Relaxed structures: Al7P3AsSb3

In Al7P3AsSb3, one P atom in 9 (site 2 of 3) was replaced by N, Si or S. All runs used one cell of 42 atoms, in which the atoms and the lattice relaxed.

Al7P3AsSb3 (R3m), relaxed in r2SCAN (VASP):
{"group": "R3m", "cell": {"a": 4.1, "c": 70.659}, "sites": [["Al", "3a", 0, 0, 0.0027], ["Al", "3a", 0, 0, 0.1357], ["Al", "3a", 0, 0, 0.2927], ["Al", "3a", 0, 0, 0.4256], ["Al", "3a", 0, 0, 0.5737], ["Al", "3a", 0, 0, 0.7154], ["Al", "3a", 0, 0, 0.8548], ["As", "3a", 0, 0, 0.0376], ["P", "3a", 0, 0, 0.3263], ["P", "3a", 0, 0, 0.4592], ["P", "3a", 0, 0, 0.749], ["Sb", "3a", 0, 0, 0.1734], ["Sb", "3a", 0, 0, 0.6112], ["Sb", "3a", 0, 0, 0.8923]]}

Al7P3AsSb3 (started in R3m), relaxed in PBEsol (VASP) (doubtful: it relaxed to a cell whose proportions differ from the given one's by over 8%):
{"group": "Cm", "cell": {"a": 7.09, "b": 4.094, "c": 23.646, "beta": 95.74}, "sites": [["Al", "2a", 0.0027, 0, 0.0083], ["Al", "2a", 0.0738, 0.5, 0.7213], ["Al", "2a", 0.1356, 0, 0.4068], ["Al", "2a", 0.2155, 0.5, 0.1465], ["Al", "2a", 0.2929, 0, 0.8786], ["Al", "2a", 0.3547, 0.5, 0.5643], ["Al", "2a", 0.4256, 0, 0.2767], ["As", "2a", 0.0377, 0, 0.113], ["P", "2a", 0.2491, 0.5, 0.2474], ["P", "2a", 0.3264, 0, 0.9793], ["P", "2a", 0.4592, 0, 0.3777], ["Sb", "2a", 0.1113, 0.5, 0.8338], ["Sb", "2a", 0.1732, 0, 0.5197], ["Sb", "2a", 0.3923, 0.5, 0.6768]]}

N substituting for P (site 2 of 3) in Al7P3AsSb3 (R3m), 1 in 9, relaxed in r2SCAN (VASP):
42
Lattice="-0.0026 -7.0345 -0.0003 -6.0908 -3.5195 0.0003 2.0311 -1.1727 -23.3711" pbc="T T T"
Al -2.035 -8.207 -23.122
Al -4.054 -4.689 -23.122
Al 0 -4.697 -23.122
As -2.047 -8.2 -20.666
As -4.043 -4.682 -20.666
As 0 -4.71 -20.666
Al -0.001 -7.066 -19.858
Al -4.087 -7.021 -19.859
Al -2.003 -3.503 -19.858
P -0.001 -7.073 -17.489
P -4.094 -7.018 -17.49
P -1.997 -3.5 -17.489
Al -4.062 -9.381 -16.846
Al -2.031 -5.863 -16.846
Al 0 -2.345 -16.59
N 0 -2.345 -14.622
P -4.063 -9.381 -14.517
P -2.031 -5.863 -14.517
Al -1.729 -8.383 -14.006
Al -4.365 -4.867 -14.006
Al -0.001 -4.339 -14.006
Sb -1.998 -8.228 -11.346
Sb -4.098 -4.712 -11.346
Sb -0.002 -4.648 -11.347
Al -4.046 -7.046 -10.274
Al -0.004 -7.012 -10.275
Al -2.052 -3.528 -10.275
Sb -4.044 -7.046 -7.622
Sb 0 -7.015 -7.623
Sb -2.047 -3.53 -7.623
Al -0.002 -2.344 -6.587
Al -4.062 -9.38 -6.532
Al -2.032 -5.864 -6.532
Sb -4.058 -9.381 -3.891
Sb -2.029 -5.867 -3.891
Sb -0.001 -2.345 -3.931
Al -2.023 -8.213 -2.818
Al -4.069 -4.697 -2.831
Al -0.001 -4.681 -2.831
P -2.03 -8.21 -0.451
P -4.063 -4.693 -0.467
P -0.001 -4.687 -0.467

N substituting for P (site 2 of 3) in Al7P3AsSb3 (R3m), 1 in 9, relaxed in PBEsol (VASP) (doubtful: it relaxed to a cell whose proportions differ from the given one's by over 8%):
42
Lattice="-0.0058 -7.0184 -0.002 -6.0752 -3.5142 0.002 2.0348 -1.1748 -23.3607" pbc="T T T"
Al -2.024 -8.194 -23.105
Al -4.036 -4.684 -23.103
Al 0.006 -4.692 -23.105
As -2.037 -8.186 -20.649
As -4.022 -4.677 -20.647
As 0.006 -4.707 -20.649
Al 0.004 -7.057 -19.837
Al -4.072 -7.011 -19.838
Al -1.989 -3.5 -19.835
P 0.004 -7.063 -17.468
P -4.079 -7.008 -17.47
P -1.983 -3.497 -17.466
Al -4.047 -9.365 -16.834
Al -2.021 -5.856 -16.834
Al 0.006 -2.344 -16.587
N 0.007 -2.345 -14.621
P -4.043 -9.366 -14.498
P -2.019 -5.859 -14.498
Al -1.716 -8.372 -14.027
Al -4.353 -4.864 -14.027
Al 0.003 -4.327 -14.029
Sb -1.991 -8.213 -11.367
Sb -4.084 -4.707 -11.367
Sb 0.002 -4.639 -11.369
Al -4.031 -7.035 -10.278
Al -0.002 -6.996 -10.283
Al -2.044 -3.525 -10.281
Sb -4.031 -7.035 -7.63
Sb -0.001 -6.995 -7.635
Sb -2.045 -3.526 -7.633
Al -0.003 -2.339 -6.589
Al -4.053 -9.362 -6.52
Al -2.027 -5.853 -6.52
Sb -4.05 -9.361 -3.886
Sb -2.026 -5.856 -3.886
Sb -0.002 -2.339 -3.94
Al -2.018 -8.197 -2.803
Al -4.063 -4.69 -2.816
Al -0.002 -4.666 -2.818
P -4.055 -4.684 -0.454
P -0.003 -4.675 -0.456
P -2.027 -8.192 -0.438

Si substituting for P (site 2 of 3) in Al7P3AsSb3 (R3m), 1 in 9, relaxed in r2SCAN (VASP):
42
Lattice="-0.0012 -7.0903 0.0003 -6.1398 -3.5462 -0.0003 2.0444 -1.1803 -23.7276" pbc="T T T"
Al -2.048 -8.272 -23.498
Al -4.098 -4.728 -23.498
Al -0.002 -4.723 -23.498
As -2.044 -8.274 -21.057
As -4.101 -4.73 -21.057
As -0.002 -4.719 -21.057
Al -0.003 -7.08 -20.25
Al -2.057 -3.549 -20.25
Al -4.088 -7.094 -20.249
P -4.086 -7.096 -17.895
P -0.003 -7.077 -17.895
P -2.06 -3.55 -17.896
Al -4.097 -9.453 -17.168
Al -2.05 -5.907 -17.168
Al -0.003 -2.362 -17.166
P -4.096 -9.454 -14.779
P -2.049 -5.908 -14.779
Si -0.002 -2.363 -14.747
Al -2.071 -8.259 -14.162
Al -4.075 -4.715 -14.161
Al -0.003 -4.75 -14.161
Sb -2.067 -8.261 -11.423
Sb -0.001 -4.75 -11.421
Sb -4.074 -4.716 -11.421
Al -4.112 -7.081 -10.319
Al -0.004 -7.107 -10.317
Al -2.034 -3.535 -10.317
Sb -4.099 -7.088 -7.652
Sb 0 -7.1 -7.651
Sb -2.038 -3.541 -7.651
Al -4.095 -9.455 -6.587
Al -2.047 -5.908 -6.587
Al 0.001 -2.364 -6.563
Sb -4.095 -9.456 -3.936
Sb -2.047 -5.908 -3.936
Sb 0.002 -2.365 -3.919
Al -2.051 -8.27 -2.844
Al -4.09 -4.726 -2.839
Al -0.001 -4.731 -2.838
P -2.048 -8.272 -0.492
P -4.092 -4.727 -0.485
P 0 -4.728 -0.485

Si substituting for P (site 2 of 3) in Al7P3AsSb3 (R3m), 1 in 9, relaxed in PBEsol (VASP) (doubtful: it relaxed to a cell whose proportions differ from the given one's by over 8%):
42
Lattice="-0.0008 -7.0771 0.0002 -6.1286 -3.5393 -0.0002 2.0413 -1.1785 -23.707" pbc="T T T"
Al -2.043 -8.257 -23.479
Al -4.09 -4.72 -23.479
Al -0.001 -4.714 -23.478
As -2.039 -8.26 -21.033
As -4.094 -4.722 -21.033
As -0.001 -4.71 -21.033
Al -4.079 -7.082 -20.225
Al -0.002 -7.066 -20.226
Al -2.054 -3.543 -20.226
P -4.079 -7.082 -17.868
P -0.002 -7.066 -17.869
P -2.054 -3.543 -17.869
Al -4.088 -9.436 -17.153
Al -2.045 -5.897 -17.153
Al -0.002 -2.358 -17.148
P -4.088 -9.436 -14.765
P -2.044 -5.897 -14.765
Si -0.001 -2.359 -14.728
Al -2.068 -8.243 -14.159
Al -4.064 -4.704 -14.157
Al -0.002 -4.744 -14.157
Sb -2.066 -8.244 -11.429
Sb -4.064 -4.705 -11.428
Sb -0.001 -4.744 -11.427
Al -4.106 -7.066 -10.315
Al -0.003 -7.097 -10.314
Al -2.027 -3.527 -10.314
Sb -4.094 -7.073 -7.654
Sb -0.001 -7.089 -7.653
Sb -2.032 -3.533 -7.653
Al -4.087 -9.437 -6.583
Al -2.043 -5.897 -6.583
Al 0.001 -2.36 -6.552
Sb -4.088 -9.438 -3.937
Sb -2.043 -5.896 -3.937
Sb 0.002 -2.36 -3.913
Al -2.049 -8.254 -2.837
Al -4.081 -4.716 -2.83
Al -0.001 -4.724 -2.83
P -2.045 -8.256 -0.483
P -4.084 -4.718 -0.475
P 0 -4.72 -0.475

S substituting for P (site 2 of 3) in Al7P3AsSb3 (R3m), 1 in 9, spin-polarized, relaxed in r2SCAN (VASP):
42
Lattice="0.0019 -7.1164 0.0005 -6.1639 -3.5566 -0.0005 2.0528 -1.1852 -23.4056" pbc="T T T"
Al -2.057 -8.299 -23.189
Al -4.111 -4.741 -23.189
Al -0.002 -4.744 -23.189
As -2.059 -8.298 -20.729
As -4.106 -4.739 -20.73
As -0.001 -4.748 -20.729
Al -4.119 -7.109 -19.955
Al 0 -7.126 -19.955
Al -2.047 -3.552 -19.955
P -4.115 -7.111 -17.58
P 0 -7.12 -17.58
P -2.052 -3.554 -17.58
Al -0.002 -2.371 -16.968
Al -4.109 -9.487 -16.936
Al -2.054 -5.929 -16.936
P -4.111 -9.488 -14.575
P -2.055 -5.926 -14.575
S -0.001 -2.371 -14.583
Al -2.135 -8.255 -13.909
Al 0.002 -4.834 -13.904
Al -4.031 -4.699 -13.905
Sb -2.043 -8.308 -11.266
Sb -4.121 -4.749 -11.263
Sb 0 -4.73 -11.263
Al -4.1 -7.12 -10.226
Al 0 -7.106 -10.226
Al -2.064 -3.561 -10.227
Sb -4.107 -7.116 -7.574
Sb 0.001 -7.114 -7.574
Sb -2.056 -3.558 -7.574
Al -4.107 -9.487 -6.535
Al -2.054 -5.93 -6.535
Al 0 -2.372 -6.54
Sb -4.107 -9.487 -3.887
Sb -2.053 -5.93 -3.887
Sb 0.001 -2.372 -3.889
Al -2.052 -8.302 -2.842
Al -4.109 -4.744 -2.844
Al 0.002 -4.744 -2.844
P -2.054 -8.301 -0.473
P -4.11 -4.743 -0.476
P 0 -4.744 -0.476

S substituting for P (site 2 of 3) in Al7P3AsSb3 (R3m), 1 in 9, spin-polarized, relaxed in PBEsol (VASP) (doubtful: it relaxed to a cell whose proportions differ from the given one's by over 8%):
42
Lattice="0.0013 -7.1098 0.0002 -6.1579 -3.5538 -0.0002 2.052 -1.1847 -23.3602" pbc="T T T"
Al -2.055 -8.292 -23.147
Al -4.105 -4.737 -23.147
Al -0.001 -4.74 -23.147
As -2.057 -8.291 -20.683
As -4.1 -4.735 -20.684
As 0 -4.746 -20.684
Al -4.115 -7.103 -19.915
Al 0.001 -7.121 -19.914
Al -2.043 -3.549 -19.914
P -4.11 -7.106 -17.538
P 0 -7.114 -17.538
P -2.05 -3.551 -17.538
Al -4.105 -9.479 -16.918
Al -2.052 -5.924 -16.918
Al -0.001 -2.369 -16.945
P -4.106 -9.479 -14.553
P -2.052 -5.923 -14.553
S -0.001 -2.369 -14.553
Al -2.121 -8.254 -13.892
Al 0.001 -4.818 -13.89
Al -4.037 -4.7 -13.89
Sb -2.038 -8.302 -11.252
Sb -4.12 -4.747 -11.251
Sb 0 -4.723 -11.251
Al -4.094 -7.115 -10.209
Al 0 -7.097 -10.209
Al -2.064 -3.56 -10.209
Sb -4.102 -7.11 -7.563
Sb 0.001 -7.107 -7.562
Sb -2.055 -3.556 -7.563
Al -4.103 -9.479 -6.517
Al -2.052 -5.925 -6.517
Al 0 -2.37 -6.526
Sb -4.102 -9.479 -3.874
Sb -2.051 -5.926 -3.874
Sb 0.001 -2.37 -3.88
Al -2.049 -8.296 -2.826
Al -4.105 -4.74 -2.829
Al 0.002 -4.739 -2.829
P -2.052 -8.294 -0.458
P -4.106 -4.739 -0.462
P 0 -4.739 -0.462
